Relaxed structures from a DFT study of interstitial Zn in InSb (F-43m)

They can include metastable forms and reference structures, such as a clean host or a free molecule. Learned potentials proposed many of the starting structures, and made any amorphous part.

A periodic cell (In27Sb27Zn, charge +2), relaxed in r2SCAN+rVV10:
55
Lattice="9.7811 0 -9.7811 0 9.7811 -9.7811 9.7811 9.7811 0" pbc="T T T"
Sb 11.46 11.38 -17.987
Sb 14.685 14.662 -17.967
Sb 17.977 17.886 -17.983
In 16.276 13.073 -16.271
Sb 11.421 8.139 -14.675
Sb 8.185 11.437 -14.666
Sb 14.671 11.39 -14.685
Sb 11.394 14.668 -14.679
Sb 17.98 14.655 -14.69
Sb 14.741 17.97 -14.718
Zn 13.636 15.781 -13.632
In 9.8 9.765 -13.068
In 6.712 6.558 -13.012
In 3.296 9.803 -13.045
In 16.279 9.762 -13.035
In 12.994 12.877 -13.008
Sb 17.975 11.377 -11.47
Sb 11.439 4.881 -11.443
Sb 14.663 8.133 -11.422
Sb 4.934 11.428 -11.436
Sb 14.683 14.65 -11.407
Sb 8.167 14.685 -11.43
Sb 11.449 17.938 -11.44
Sb 8.193 8.227 -11.334
Sb 11.341 11.381 -11.343
In 6.652 3.177 -9.758
In 3.265 6.542 -9.777
In 9.834 6.499 -9.819
In 13.06 9.76 -9.799
In 9.802 19.546 -9.81
In 6.504 9.829 -9.739
In 9.752 13.084 -9.748
Sb 8.158 4.955 -8.167
Sb 4.899 8.159 -8.154
Sb 11.34 8.229 -8.176
Sb 14.661 11.425 -8.182
Sb 11.439 14.674 -8.164
Sb 8.125 11.466 -8.123
In 6.662 0.075 -6.656
In 9.764 3.189 -6.66
In 13.028 6.575 -6.693
In 3.285 3.284 -6.527
In 0.04 6.515 -6.532
In 6.515 6.545 -6.509
In 3.255 9.758 -6.522
In 9.745 9.842 -6.493
Sb 4.909 4.899 -4.905
Sb 8.143 8.174 -4.898
Sb 11.458 11.412 -4.915
In 0.05 3.244 -3.283
In 6.538 3.292 -3.277
In 3.276 6.513 -3.283
In 9.768 6.567 -3.257
In 3.284 3.257 -0.042
In 6.523 6.513 -0.034

A periodic cell (In27Sb27Zn), relaxed in r2SCAN+rVV10:
55
Lattice="9.7811 0 -9.7811 0 9.7811 -9.7811 9.7811 9.7811 0" pbc="T T T"
Sb 11.409 11.402 -17.949
Sb 14.689 14.668 -17.95
Sb 17.933 17.939 -17.93
In 9.786 6.533 -16.297
In 13.039 9.795 -16.299
In 16.307 19.54 -16.324
Sb 11.416 8.159 -14.669
Sb 8.131 11.4 -14.678
Sb 14.687 11.409 -14.676
Sb 11.391 14.635 -14.696
Sb 17.946 14.668 -14.685
Sb 14.656 17.91 -14.666
In 9.783 3.266 -13.035
In 6.569 6.516 -13.031
In 13.046 6.526 -13.038
In 9.784 9.794 -13.049
In 16.306 9.788 -13.034
In 13.044 13.006 -13.039
Zn 13.037 16.341 -13.03
Sb 11.416 4.895 -11.411
Sb 8.164 8.169 -11.408
Sb 14.673 8.158 -11.41
Sb 4.902 11.421 -11.404
Sb 11.404 11.409 -11.401
Sb 17.941 11.413 -11.407
Sb 8.141 14.668 -11.4
Sb 14.685 14.664 -11.399
Sb 11.418 17.92 -11.416
In 9.786 6.522 -9.781
In 16.306 6.529 -9.783
In 6.527 9.782 -9.775
In 13.047 9.789 -9.78
In 19.533 9.768 -9.771
In 9.781 13.044 -9.777
In 16.307 13.008 -9.773
In 3.273 6.515 -9.733
Sb 8.149 4.902 -8.155
Sb 11.412 8.162 -8.158
Sb 4.897 8.167 -8.136
Sb 8.154 11.414 -8.149
Sb 14.674 11.409 -8.141
Sb 11.398 14.67 -8.137
In 13.028 6.496 -6.566
In 9.758 3.215 -6.542
In 3.267 3.265 -6.52
In 6.526 6.519 -6.517
In 9.78 9.778 -6.524
In 6.524 13.044 -6.523
Sb 4.891 4.895 -4.888
Sb 8.147 8.163 -4.889
Sb 11.4 11.426 -4.902
In 3.261 0.041 -3.261
In 6.525 3.262 -3.263
In 9.748 6.503 -3.271
In 3.26 3.259 0.001

A periodic cell (In27Sb27Zn, charge +2), relaxed in r2SCAN+rVV10:
55
Lattice="9.7811 0 -9.7811 0 9.7811 -9.7811 9.7811 9.7811 0" pbc="T T T"
In 19.535 19.52 -19.537
Sb 14.693 14.648 -17.959
Sb 11.368 11.363 -17.896
Sb 17.907 17.909 -17.907
Zn 15.632 15.664 -15.613
Sb 11.425 8.154 -14.682
Sb 8.128 11.407 -14.659
Sb 14.692 11.383 -14.694
Sb 17.946 14.645 -14.662
Sb 11.387 14.654 -14.681
Sb 14.616 17.961 -14.637
In 9.842 9.833 -13.082
In 13.097 13.073 -13.101
In 9.806 3.173 -12.911
In 6.552 6.583 -12.851
Sb 11.467 11.463 -11.467
Sb 11.421 4.938 -11.417
Sb 8.247 8.238 -11.386
Sb 14.672 8.153 -11.433
Sb 4.907 11.43 -11.398
Sb 17.888 11.359 -11.369
Sb 8.146 14.66 -11.415
Sb 14.671 14.651 -11.381
Sb 11.368 17.875 -11.371
In 12.928 3.178 -9.795
In 3.263 6.505 -9.759
In 9.761 6.492 -9.764
In 6.496 9.758 -9.778
In 13.086 9.834 -9.838
In 9.845 13.072 -9.833
In 6.515 3.241 -9.746
Sb 11.392 8.226 -8.251
Sb 8.255 11.352 -8.254
Sb 4.901 8.127 -8.154
Sb 8.143 4.878 -8.145
Sb 14.657 11.409 -8.124
Sb 11.413 14.667 -8.135
In 12.875 6.561 -6.575
In 6.611 12.853 -6.592
In 6.52 0.001 -6.518
In 9.748 3.24 -6.516
In 3.262 3.272 -6.507
In 0.019 6.534 -6.525
In 6.523 6.506 -6.524
In 3.282 9.755 -6.541
In 9.787 9.752 -6.503
Sb 4.893 4.891 -4.896
Sb 8.156 8.125 -4.907
Sb 11.393 11.423 -4.899
In 6.518 3.276 -3.272
In 3.282 6.531 -3.292
In 9.762 6.502 -3.267
In 6.539 9.746 -3.283
In 3.138 0.054 -3.13
In 6.539 6.541 -0.033

A periodic cell (In27Sb27Zn), relaxed in r2SCAN+rVV10:
55
Lattice="9.7811 0 -9.7811 0 9.7811 -9.7811 9.7811 9.7811 0" pbc="T T T"
In 16.33 16.328 -19.554
Sb 14.732 14.65 -17.951
Sb 11.443 11.429 -17.939
Sb 17.961 17.959 -17.935
In 13.069 9.814 -16.299
In 9.795 13.02 -16.303
In 13.126 16.279 -16.307
Sb 11.434 8.177 -14.681
Sb 8.156 11.419 -14.662
Sb 14.689 11.44 -14.666
Sb 11.428 14.686 -14.668
Sb 17.951 14.688 -14.68
Sb 14.702 17.953 -14.687
In 3.292 9.794 -13.05
In 6.534 6.536 -13.048
In 13.051 6.547 -13.04
In 9.811 9.806 -13.048
In 16.276 9.809 -13.022
In 13.055 13.041 -13.034
In 9.798 16.32 -12.988
Sb 11.433 4.873 -11.45
Sb 8.171 8.172 -11.434
Sb 14.7 8.162 -11.419
Sb 4.912 11.419 -11.417
Sb 11.433 11.424 -11.408
Sb 17.94 11.425 -11.418
Sb 8.157 14.676 -11.394
Sb 14.682 14.702 -11.414
Sb 11.438 17.967 -11.403
In 9.801 0.036 -9.785
In 3.277 6.542 -9.775
In 9.767 6.483 -9.845
In 6.546 9.793 -9.793
In 13.08 9.778 -9.831
In 9.802 13.048 -9.779
In 16.288 13.024 -9.792
Sb 8.136 4.878 -8.162
Sb 11.454 8.099 -8.2
Sb 4.902 8.185 -8.155
Sb 8.186 11.402 -8.157
Sb 14.662 11.407 -8.163
Sb 11.424 14.687 -8.155
In 9.847 9.764 -6.56
In 6.541 0.028 -6.536
In 3.272 3.27 -6.529
In 0.021 6.542 -6.522
In 6.489 6.531 -6.52
Zn 9.782 6.624 -6.471
In 6.568 13.028 -6.519
Sb 4.883 4.897 -4.88
Sb 8.159 8.174 -4.886
Sb 11.434 11.407 -4.905
In 6.532 3.281 -3.26
In 9.787 13.029 -3.286
In 3.283 3.278 -0.012

A periodic cell (In27Sb27Zn), relaxed in r2SCAN+rVV10:
55
Lattice="9.7811 0 -9.7811 0 9.7811 -9.7811 9.7811 9.7811 0" pbc="T T T"
Sb 14.696 14.669 -17.964
Sb 11.41 11.415 -17.933
Sb 17.934 17.933 -17.937
In 9.78 13.041 -16.299
Sb 11.411 8.154 -14.671
Sb 8.148 11.409 -14.676
Sb 14.671 11.397 -14.668
Zn 14.661 14.641 -14.661
Sb 11.395 14.668 -14.656
Sb 17.946 14.671 -14.691
Sb 14.666 17.946 -14.679
In 6.54 6.529 -13.019
In 13.04 6.519 -13.039
In 9.774 9.778 -13.049
In 12.999 12.988 -12.993
Sb 11.408 4.894 -11.409
Sb 8.155 8.164 -11.409
Sb 14.668 8.155 -11.414
Sb 4.887 11.409 -11.415
Sb 11.368 11.378 -11.367
Sb 17.932 11.42 -11.413
Sb 8.146 14.671 -11.427
Sb 14.65 14.672 -11.386
Sb 11.409 17.931 -11.409
In 9.782 0.006 -9.783
In 6.517 3.263 -9.779
In 3.252 6.529 -9.757
In 9.785 6.524 -9.782
In 6.519 9.785 -9.789
In 13.051 9.779 -9.771
In 3.264 13.04 -9.782
In 9.779 13.058 -9.777
Sb 8.156 4.897 -8.156
Sb 4.898 8.161 -8.15
Sb 11.408 8.167 -8.154
Sb 8.192 11.382 -8.182
Sb 14.676 11.412 -8.148
Sb 11.418 14.673 -8.14
In 13.025 6.516 -6.554
In 6.556 12.995 -6.561
In 6.523 0.001 -6.524
In 3.268 3.256 -6.516
In 0.014 6.525 -6.529
In 6.525 6.521 -6.523
In 3.258 9.778 -6.523
In 9.794 9.78 -6.512
Sb 4.892 4.896 -4.891
Sb 8.15 8.157 -4.894
Sb 11.416 11.414 -4.887
In 6.516 3.254 -3.266
In 9.769 6.528 -3.256
In 6.527 9.777 -3.254
In 13.038 9.781 -3.26
In 9.783 13.045 -3.268
In 6.538 6.529 -0.027

A periodic cell (In64Sb64Zn, charge +2), relaxed in r2SCAN+rVV10:
129
Lattice="-13.0415 0 13.0415 0 13.0415 13.0415 -13.0415 13.0415 0" pbc="T T T"
In -0.01 0.025 0.013
In -3.25 3.255 0.015
In -9.807 9.814 0.036
In -6.417 6.439 0.054
In -3.243 0.014 3.245
In -6.512 3.273 3.259
In -0.013 3.256 3.252
In -9.784 6.539 3.278
In -3.265 6.516 3.267
In -13.045 9.797 3.274
In -6.538 9.796 3.285
In -9.799 13.051 3.278
Sb -4.897 4.902 4.9
Sb -8.157 8.163 4.905
Sb -11.419 11.42 4.905
Sb -14.673 14.679 4.897
In -6.401 0.078 6.404
In -0.051 6.443 6.417
In -9.782 3.285 6.536
In -3.255 3.275 6.515
In -13.036 6.527 6.525
In -6.524 6.533 6.526
In -16.273 9.785 6.529
In -9.789 9.791 6.533
In -3.284 9.798 6.54
In -13.049 13.048 6.527
In -6.532 13.046 6.532
In -9.791 16.281 6.532
Sb -8.153 4.91 8.157
Sb -11.416 8.158 8.157
Sb -4.903 8.163 8.159
Sb -14.67 11.419 8.165
Sb -8.158 11.419 8.158
Sb -17.924 14.691 8.174
Sb -11.421 14.672 8.165
Sb -14.672 17.949 8.169
In -9.795 0.036 9.8
In -13.041 3.275 9.797
In -6.531 3.284 9.785
In -16.27 6.523 9.789
In -9.787 6.535 9.789
In -3.275 6.541 9.785
In -19.397 9.831 9.819
In -13.037 9.787 9.788
In -6.532 9.792 9.79
In -0.038 9.82 9.809
In -9.789 13.039 9.788
In -16.287 13.053 9.785
In -3.28 13.055 9.801
In -13.057 16.29 9.78
In -6.533 16.282 9.791
In -9.834 19.41 9.829
Sb -11.415 4.908 11.419
Sb -14.669 8.164 11.42
Sb -8.155 8.16 11.418
Sb -11.42 11.421 11.421
Sb -4.905 11.421 11.421
Sb -21.194 14.694 11.417
Sb -14.682 14.686 11.43
Sb -8.165 14.673 11.42
Sb -17.93 17.941 11.412
Sb -14.687 21.206 11.418
Sb -17.906 11.489 11.495
Sb -11.489 17.907 11.489
In -9.792 3.278 13.045
In -13.046 6.528 13.048
In -6.522 6.529 13.037
In -9.787 9.789 13.038
In -3.272 9.8 13.047
In -6.529 13.05 13.049
In -13.044 13.051 13.044
In -16.281 9.783 13.058
In -19.596 13.095 13.093
In -16.312 16.319 13.053
In -9.781 16.291 13.056
In -13.088 19.602 13.088
Sb -14.675 4.902 14.677
Sb -17.934 8.185 14.69
Sb -11.418 8.165 14.672
Sb -21.201 11.427 14.693
Sb -14.681 11.439 14.683
Sb -8.164 11.421 14.672
Sb -24.45 14.68 14.674
Sb -17.936 14.706 14.701
Sb -11.431 14.688 14.682
Sb -4.896 14.677 14.675
Sb -21.188 17.94 14.667
Sb -14.698 17.948 14.699
Sb -8.168 17.946 14.677
Sb -17.934 21.197 14.668
Sb -11.415 21.204 14.689
Sb -14.665 24.456 14.668
In -9.786 6.527 16.274
In -13.055 9.785 16.285
In -6.528 9.787 16.275
In -16.315 13.057 16.317
In -9.784 13.057 16.287
In -19.579 16.325 16.326
In -13.053 16.321 16.314
In -16.326 19.58 16.325
Sb -14.688 8.187 17.936
Sb -17.939 11.425 17.94
Sb -11.493 11.493 17.909
Sb -21.197 14.675 17.941
Sb -14.7 14.706 17.939
Sb -8.172 14.69 17.93
Sb -24.422 17.911 17.907
Sb -11.409 17.939 17.934
Sb -21.19 21.189 17.914
Sb -14.666 21.194 17.935
Sb -17.896 24.42 17.899
Sb -17.958 17.96 17.959
In -9.818 9.838 19.402
In -13.091 13.098 19.599
In -16.325 16.327 19.58
In -19.585 19.583 19.585
Sb -14.694 11.431 21.201
Sb -17.941 14.677 21.196
Sb -11.413 14.693 21.198
Sb -21.194 17.92 21.194
Sb -14.662 17.936 21.192
Sb -24.483 21.196 21.196
Sb -17.909 21.184 21.19
Sb -21.165 24.499 21.172
Zn -22.275 22.318 22.275
Sb -17.905 17.909 24.424
Sb -14.673 14.679 24.453
Sb -21.193 21.191 24.481
Sb -24.457 24.472 24.46

A periodic cell (In64Sb64Zn), relaxed in r2SCAN+rVV10:
129
Lattice="-13.0415 0 13.0415 0 13.0415 13.0415 -13.0415 13.0415 0" pbc="T T T"
In -0.017 0.012 0.016
In -6.501 6.499 0.021
In -9.775 9.774 0.056
In -9.781 6.517 3.27
In -13.048 9.787 3.268
In -6.514 9.781 3.267
In -9.783 13.051 3.266
Sb -4.892 4.893 4.885
Sb -8.151 8.154 4.891
Sb -11.411 11.416 4.892
Sb -14.675 14.675 4.888
In -6.509 0.011 6.506
In -9.78 3.266 6.516
In -3.269 3.259 6.518
In -13.042 6.522 6.522
In -6.521 6.522 6.518
In -0.027 6.492 6.494
In -16.295 9.786 6.515
In -9.782 9.784 6.522
In -3.266 9.779 6.514
In -13.042 13.048 6.521
In -6.52 13.043 6.521
Sb -8.152 4.895 8.149
Sb -4.893 8.153 8.149
Sb -14.684 17.924 8.15
Sb -11.412 8.153 8.15
Sb -14.67 11.416 8.151
Sb -8.153 11.416 8.152
Sb -17.931 14.674 8.15
Sb -11.411 14.679 8.15
In -9.783 0.052 9.779
In -13.048 3.266 9.784
In -6.519 3.266 9.776
In -16.294 6.516 9.783
In -9.783 6.522 9.78
In -3.271 6.516 9.778
In -19.507 9.775 9.786
In -13.042 9.784 9.781
In -6.523 9.783 9.78
In -0.052 9.77 9.772
In -9.782 13.047 9.781
In -3.264 13.049 9.784
In -16.298 13.05 9.779
In -13.051 16.299 9.78
In -6.511 16.297 9.785
In -9.782 19.508 9.781
Sb -11.414 4.895 11.411
Sb -14.672 8.154 11.411
Sb -8.152 8.152 11.41
Sb -17.916 11.424 11.423
Sb -11.411 11.416 11.409
Sb -4.894 11.415 11.41
Sb -21.182 14.686 11.421
Sb -14.673 14.673 11.415
Sb -8.153 14.679 11.413
Sb -17.934 17.929 11.411
Sb -11.425 17.916 11.424
Sb -14.69 21.179 11.421
In -16.299 3.261 13.041
In -9.787 3.266 13.043
In -13.046 6.522 13.042
In -6.524 6.519 13.037
In -16.298 9.781 13.048
In -9.783 9.783 13.039
In -3.27 9.784 13.044
In -19.562 13.044 13.044
In -13.043 13.042 13.043
In -6.523 13.047 13.04
In -16.304 16.302 13.043
In -13.046 19.56 13.045
In -9.782 16.3 13.052
Sb -14.676 4.895 14.673
Sb -17.93 8.155 14.674
Sb -11.414 8.153 14.668
Sb -21.18 11.424 14.689
Sb -14.672 11.414 14.672
Sb -8.153 11.415 14.667
Sb -24.452 14.676 14.674
Sb -17.932 14.671 14.672
Sb -11.415 14.672 14.674
Sb -4.893 14.678 14.67
Sb -21.192 17.929 14.667
Sb -14.674 17.929 14.673
Sb -8.153 17.929 14.68
Sb -17.934 21.188 14.668
Sb -11.424 21.18 14.69
Sb -14.681 24.45 14.677
In -13.043 3.26 16.296
In -16.307 6.527 16.3
In -9.785 6.515 16.289
In -13.049 9.78 16.296
In -6.517 9.784 16.291
In -16.303 13.041 16.302
In -9.779 13.049 16.298
In -3.265 13.044 16.301
In -19.561 16.303 16.299
In -13.044 16.302 16.303
In -6.526 16.302 16.304
In -16.303 19.561 16.3
Sb -14.679 8.152 17.924
Sb -17.931 11.414 17.932
Sb -11.424 11.422 17.915
Sb -21.188 14.674 17.931
Sb -14.674 14.671 17.93
Sb -8.153 14.676 17.928
Sb -24.452 17.925 17.921
Sb -17.93 17.93 17.929
Sb -11.415 17.931 17.933
Sb -21.18 21.177 17.91
Sb -14.673 21.19 17.93
Sb -17.929 24.449 17.925
In -9.79 9.768 19.504
In -13.045 13.042 19.559
In -22.823 16.301 19.555
In -16.301 16.301 19.56
In -19.559 19.56 19.558
Sb -14.688 11.422 21.181
Sb -17.929 14.672 21.189
Sb -11.425 14.687 21.179
Sb -21.177 17.915 21.182
Sb -14.672 17.931 21.189
Sb -24.464 21.168 21.178
Sb -17.914 21.18 21.179
Sb -21.192 24.444 21.185
Zn -22.824 22.853 22.825
Sb -14.676 14.677 24.452
Sb -17.924 17.928 24.453
Sb -21.185 21.177 24.459
Sb -24.458 24.447 24.456

A periodic cell (In64Sb64Zn, charge +2), relaxed in r2SCAN+rVV10:
129
Lattice="-13.0415 0 13.0415 0 13.0415 13.0415 -13.0415 13.0415 0" pbc="T T T"
In -0.009 0.004 0.011
In -6.518 3.255 3.294
In -9.787 6.529 3.281
In -13.055 9.787 3.269
In -16.303 13.037 3.266
Sb -4.892 4.912 4.893
Sb -8.147 8.163 4.891
Sb -11.409 11.419 4.9
Sb -14.679 14.701 4.891
In -9.785 3.265 6.537
In -3.291 3.259 6.519
In -13.048 6.528 6.52
In -6.527 6.532 6.528
In -9.793 9.768 6.519
In -19.562 13.037 6.526
In -13.159 12.951 6.482
Sb -4.89 8.162 8.149
Sb -8.083 11.382 8.087
Sb -11.422 14.661 8.133
Sb -14.702 18.006 8.078
Sb -8.15 4.899 8.153
Sb -11.409 8.147 8.152
Sb -14.711 11.381 8.197
Sb -17.943 14.677 8.153
In -9.744 12.88 9.745
In -9.781 0.007 9.783
In -13.039 3.268 9.785
In -6.533 3.263 9.785
In -16.296 6.522 9.772
In -9.782 6.516 9.785
In -3.277 6.529 9.788
In -19.568 9.788 9.777
In -13.041 9.753 9.784
In -6.516 9.765 9.798
In -16.341 13.044 9.79
In -13.21 16.352 9.752
Zn -10.35 15.764 10.359
Sb -11.414 4.898 11.418
Sb -14.676 8.147 11.417
Sb -8.149 8.144 11.415
Sb -17.948 11.413 11.423
Sb -11.42 11.389 11.427
Sb -4.897 11.419 11.411
Sb -21.195 14.674 11.417
Sb -14.696 14.663 11.425
Sb -8.124 14.662 11.424
Sb -17.938 17.94 11.408
Sb -11.434 17.977 11.441
Sb -14.681 21.204 11.403
In -16.294 3.27 13.037
In -9.78 3.268 13.041
In -13.047 6.517 13.047
In -19.519 6.571 13.017
In -22.83 9.796 13.038
In -16.287 9.802 13.033
In -9.781 9.752 13.046
In -13.028 13.058 13.034
In -16.335 16.303 13.041
In -19.577 13.042 13.053
In -19.555 19.568 13.052
In -16.307 22.83 13.059
In -6.482 12.948 13.161
In -9.748 16.35 13.211
In -13.165 19.625 13.165
Sb -14.679 4.895 14.681
Sb -11.416 8.143 14.68
Sb -17.914 8.182 14.676
Sb -21.206 11.412 14.683
Sb -14.651 11.435 14.653
Sb -8.194 11.381 14.717
Sb -24.456 14.679 14.671
Sb -17.943 14.672 14.678
Sb -11.419 14.662 14.704
Sb -4.889 14.697 14.681
Sb -21.189 17.937 14.671
Sb -14.712 17.893 14.716
Sb -8.075 18.004 14.707
Sb -17.93 21.198 14.679
Sb -11.401 21.202 14.684
Sb -14.674 24.459 14.679
In -13.033 3.27 16.293
In -16.302 6.532 16.3
In -19.561 9.794 16.303
In -13.032 9.8 16.288
In -9.786 13.043 16.348
In -22.832 13.055 16.299
In -16.282 13.058 16.284
In -19.567 16.312 16.303
In -13.039 16.303 16.341
In -22.811 19.563 16.299
In -16.322 19.568 16.326
In -19.553 22.812 16.323
Sb -14.678 8.182 17.913
Sb -17.91 11.422 17.91
Sb -21.197 14.678 17.929
Sb -14.677 14.672 17.948
Sb -24.452 17.941 17.927
Sb -17.941 17.931 17.944
Sb -11.407 17.941 17.944
Sb -21.198 21.196 17.939
Sb -14.675 21.197 17.935
Sb -17.931 24.46 17.936
Sb -11.422 11.411 17.951
Sb -8.15 14.677 17.951
In -13.017 6.573 19.517
In -19.522 13.072 19.522
In -22.806 16.327 19.543
In -16.304 9.794 19.562
In -13.05 13.042 19.58
In -16.301 16.314 19.569
In -19.555 19.581 19.558
In -22.816 22.83 19.569
In -16.318 22.812 19.558
Sb -14.683 11.413 21.208
Sb -17.927 14.679 21.197
Sb -11.416 14.675 21.198
Sb -21.192 17.946 21.191
Sb -14.667 17.938 21.192
Sb -24.456 21.208 21.196
Sb -17.936 21.196 21.201
Sb -21.194 24.458 21.197
In -13.035 9.798 22.83
In -16.298 13.056 22.833
In -19.54 16.33 22.804
In -22.808 19.594 22.808
Sb -14.671 14.68 24.46
Sb -17.924 17.941 24.453
Sb -21.196 21.208 24.457
Sb -24.458 24.467 24.459

A periodic cell (In27Sb27Zn), relaxed in r2SCAN+rVV10:
55
Lattice="9.7811 0 -9.7811 0 9.7811 -9.7811 9.7811 9.7811 0" pbc="T T T"
Sb 11.402 11.439 -17.914
Sb 14.689 14.692 -17.945
Sb 17.924 17.96 -17.92
In 9.786 6.544 -16.301
In 13.024 9.792 -16.284
Sb 8.136 11.432 -14.657
Sb 14.657 11.421 -14.653
Zn 14.642 14.606 -14.659
Sb 17.938 14.675 -14.691
Sb 14.662 17.948 -14.66
Sb 11.393 8.174 -14.649
Sb 11.399 14.685 -14.636
In 9.77 3.275 -13.034
In 6.536 6.525 -13.018
In 13.03 6.529 -13.034
In 9.75 9.793 -13.027
In 16.292 9.793 -13.016
In 12.969 12.981 -12.959
Sb 11.395 4.912 -11.399
Sb 8.133 8.169 -11.394
Sb 14.645 8.172 -11.401
Sb 4.872 11.427 -11.398
Sb 17.915 11.439 -11.396
Sb 8.134 14.697 -11.413
Sb 14.634 14.684 -11.388
Sb 11.391 17.957 -11.393
Sb 11.339 11.384 -11.332
In 9.77 0.035 -9.765
In 6.496 3.28 -9.765
In 13.034 3.284 -9.766
In 3.239 6.545 -9.758
In 9.774 6.539 -9.768
In 16.308 6.558 -9.793
In 6.496 9.79 -9.777
In 9.766 13.09 -9.756
In 13.036 9.792 -9.747
Sb 8.189 11.384 -8.181
Sb 8.146 4.909 -8.145
Sb 4.878 8.171 -8.134
Sb 11.39 8.181 -8.135
Sb 14.661 11.429 -8.13
Sb 11.416 14.694 -8.126
In 6.55 12.999 -6.563
In 6.508 0.022 -6.503
In 3.251 3.268 -6.497
In 9.772 3.283 -6.496
In 6.518 6.535 -6.514
In 13.02 6.541 -6.54
In 9.779 9.791 -6.486
Sb 4.886 4.909 -4.883
Sb 8.131 8.171 -4.875
Sb 11.406 11.424 -4.867
In 3.252 0.009 -3.246
In 6.504 3.272 -3.244
In 9.758 6.548 -3.244

A periodic cell (In27Sb27Zn), relaxed in r2SCAN+rVV10:
55
Lattice="9.7811 0 -9.7811 0 9.7811 -9.7811 9.7811 9.7811 0" pbc="T T T"
Sb 11.414 11.405 -17.934
Sb 14.717 14.603 -17.889
Sb 17.938 17.917 -17.936
In 9.787 13.033 -16.301
In 13.097 16.239 -16.278
In 16.317 19.538 -16.295
Sb 11.411 8.134 -14.677
Sb 8.153 11.405 -14.672
Sb 11.41 14.662 -14.664
Sb 17.934 14.693 -14.671
Sb 14.677 17.923 -14.667
Sb 14.659 11.366 -14.622
In 9.773 9.753 -13.051
In 6.519 13.03 -13.039
In 13.022 13.021 -13.026
In 16.291 16.293 -13.032
In 16.204 9.657 -12.929
Sb 11.403 4.836 -11.428
Sb 8.151 8.13 -11.412
Sb 4.886 11.404 -11.412
Sb 11.401 11.38 -11.42
Sb 17.888 11.376 -11.392
Sb 8.158 14.666 -11.425
Sb 14.665 14.653 -11.408
Sb 11.411 17.931 -11.413
Sb 14.601 8.021 -11.328
In 9.77 6.466 -9.816
In 6.525 9.769 -9.789
In 13.054 9.778 -9.786
In 3.275 13.032 -9.767
In 9.795 13.033 -9.806
In 16.283 13.027 -9.756
In 13.043 16.3 -9.784
In 6.543 16.236 -9.735
Sb 11.515 8.015 -8.234
Sb 4.889 8.148 -8.155
Sb 8.197 11.369 -8.179
Sb 11.417 14.657 -8.16
Sb 8.149 4.881 -8.148
Sb 14.677 11.387 -8.134
In 9.896 9.648 -6.652
In 6.525 6.52 -6.52
In 3.261 9.772 -6.515
In 6.565 12.962 -6.478
In 13.048 13.025 -6.527
In 9.792 16.294 -6.533
Sb 4.893 4.878 -4.9
Sb 8.148 8.182 -4.901
Zn 8.182 11.206 -4.878
Sb 11.405 11.368 -4.934
In 3.228 6.47 -3.282
In 9.78 6.529 -3.272
In 13.038 9.776 -3.272
In 9.758 13.002 -3.267
In 9.774 9.778 -0.005

A periodic cell (In27Sb27Zn, charge +2), relaxed in HSE06:
55
Lattice="9.7811 0 -9.7811 0 9.7811 -9.7811 9.7811 9.7811 0" pbc="T T T"
Sb 11.46 11.38 -17.987
Sb 14.685 14.662 -17.967
Sb 17.977 17.886 -17.983
In 16.276 13.073 -16.271
Sb 11.421 8.139 -14.675
Sb 8.185 11.437 -14.666
Sb 14.671 11.39 -14.685
Sb 11.394 14.668 -14.679
Sb 17.98 14.655 -14.69
Sb 14.741 17.97 -14.718
Zn 13.636 15.781 -13.632
In 9.8 9.765 -13.068
In 6.712 6.558 -13.012
In 3.296 9.803 -13.045
In 16.279 9.762 -13.035
In 12.994 12.877 -13.008
Sb 17.975 11.377 -11.47
Sb 11.439 4.881 -11.443
Sb 14.663 8.133 -11.422
Sb 4.934 11.428 -11.436
Sb 14.683 14.65 -11.407
Sb 8.167 14.685 -11.43
Sb 11.449 17.938 -11.44
Sb 8.193 8.227 -11.334
Sb 11.341 11.381 -11.343
In 6.652 3.177 -9.758
In 3.265 6.542 -9.777
In 9.834 6.499 -9.819
In 13.06 9.76 -9.799
In 9.802 19.546 -9.81
In 6.504 9.829 -9.739
In 9.752 13.084 -9.748
Sb 8.158 4.955 -8.167
Sb 4.899 8.159 -8.154
Sb 11.34 8.229 -8.176
Sb 14.661 11.425 -8.182
Sb 11.439 14.674 -8.164
Sb 8.125 11.466 -8.123
In 6.662 0.075 -6.656
In 9.764 3.189 -6.66
In 13.028 6.575 -6.693
In 3.285 3.284 -6.527
In 0.04 6.515 -6.532
In 6.515 6.545 -6.509
In 3.255 9.758 -6.522
In 9.745 9.842 -6.493
Sb 4.909 4.899 -4.905
Sb 8.143 8.174 -4.898
Sb 11.458 11.412 -4.915
In 0.05 3.244 -3.283
In 6.538 3.292 -3.277
In 3.276 6.513 -3.283
In 9.768 6.567 -3.257
In 3.284 3.257 -0.042
In 6.523 6.513 -0.034

A periodic cell (In27Sb27Zn), relaxed in HSE06:
55
Lattice="9.7811 0 -9.7811 0 9.7811 -9.7811 9.7811 9.7811 0" pbc="T T T"
Sb 11.409 11.402 -17.949
Sb 14.689 14.668 -17.95
Sb 17.933 17.939 -17.93
In 9.786 6.533 -16.297
In 13.039 9.795 -16.299
In 16.307 19.54 -16.324
Sb 11.416 8.159 -14.669
Sb 8.131 11.4 -14.678
Sb 14.687 11.409 -14.676
Sb 11.391 14.635 -14.696
Sb 17.946 14.668 -14.685
Sb 14.656 17.91 -14.666
In 9.783 3.266 -13.035
In 6.569 6.516 -13.031
In 13.046 6.526 -13.038
In 9.784 9.794 -13.049
In 16.306 9.788 -13.034
In 13.044 13.006 -13.039
Zn 13.037 16.341 -13.03
Sb 11.416 4.895 -11.411
Sb 8.164 8.169 -11.408
Sb 14.673 8.158 -11.41
Sb 4.902 11.421 -11.404
Sb 11.404 11.409 -11.401
Sb 17.941 11.413 -11.407
Sb 8.141 14.668 -11.4
Sb 14.685 14.664 -11.399
Sb 11.418 17.92 -11.416
In 9.786 6.522 -9.781
In 16.306 6.529 -9.783
In 6.527 9.782 -9.775
In 13.047 9.789 -9.78
In 19.533 9.768 -9.771
In 9.781 13.044 -9.777
In 16.307 13.008 -9.773
In 3.273 6.515 -9.733
Sb 8.149 4.902 -8.155
Sb 11.412 8.162 -8.158
Sb 4.897 8.167 -8.136
Sb 8.154 11.414 -8.149
Sb 14.674 11.409 -8.141
Sb 11.398 14.67 -8.137
In 13.028 6.496 -6.566
In 9.758 3.215 -6.542
In 3.267 3.265 -6.52
In 6.526 6.519 -6.517
In 9.78 9.778 -6.524
In 6.524 13.044 -6.523
Sb 4.891 4.895 -4.888
Sb 8.147 8.163 -4.889
Sb 11.4 11.426 -4.902
In 3.261 0.041 -3.261
In 6.525 3.262 -3.263
In 9.748 6.503 -3.271
In 3.26 3.259 0.001
